Computed properties of Bi2O2Se (C2/c)

The starting structure is a calculated one from the Alexandria database (agm005826551).

Structure relaxed by HSE06 in a DFT program. Also run on that structure: the hybrid HISS+SOC. Relaxed separately: r2SCAN.

Computing times, on virtual CPUs of a shared AMD EPYC server
Method | k-points | One run
HSE06 | 5×5×4 | 60 s on 4 CPUs
r2SCAN | 5×5×4 | 73 s on 1 CPU
r2SCAN+D4 | 5×5×4 | 43 s on 1 CPU
HISS+SOC | 3×3×2 | 3.7 min on 2 CPUs
One run is the wall time to compute the 10-atom cell from scratch, at fixed geometry with those k-points, plus any analysis of its bands, orbitals and charges, which differs between methods. Semilocal runs correct the energies, forces and stresses of HISS+SOC for a coarse k-mesh, and a single run's time leaves them out.

HISS is a doubly range-separated hybrid on PBE, with exact exchange only at middle range.

The crystal is monoclinic (C2/c). Its primitive cell in POSCAR format:
Bi2O2Se
1.0
5.1619 -3.3818 0.0638
5.1619 3.3818 0.0638
-3.9176 0 5.7995
O Se Bi
4 2 4
Direct
0.0149 0.2041 0.9791
0.9851 0.7959 0.0209
0.7959 0.9851 0.5209
0.2041 0.0149 0.4791
0.425 0.575 0.75
0.575 0.425 0.25
0.9397 0.3115 0.6596
0.0603 0.6885 0.3404
0.6885 0.0603 0.8404
0.3115 0.9397 0.1596

Bi has 3 O at 2.15 to 2.41 and 3 Se at 2.90 to 3.64 Å.

Band gap (eV): HSE06 gives 1.92, r2SCAN gives 1.43, HISS+SOC gives 1.94
Formation energy (eV/atom): HSE06 gives −0.796, r2SCAN gives −0.936
Volume per atom (Å³): HSE06 gives 20.42, r2SCAN gives 20.23
Harmonic-mean electron mass (m_e): r2SCAN gives 0.316, HISS+SOC gives 0.363

In HSE06 the gap is indirect. PBEsol in a DFT program disagrees on the band gap, giving 0.81 eV.

A sample of this composition has been made, with a cell that fits I4/mmm (quoted by Cheng et al., 2018).

At 0 K, PBEsol in a DFT program finds no imaginary vibration at the zone centre.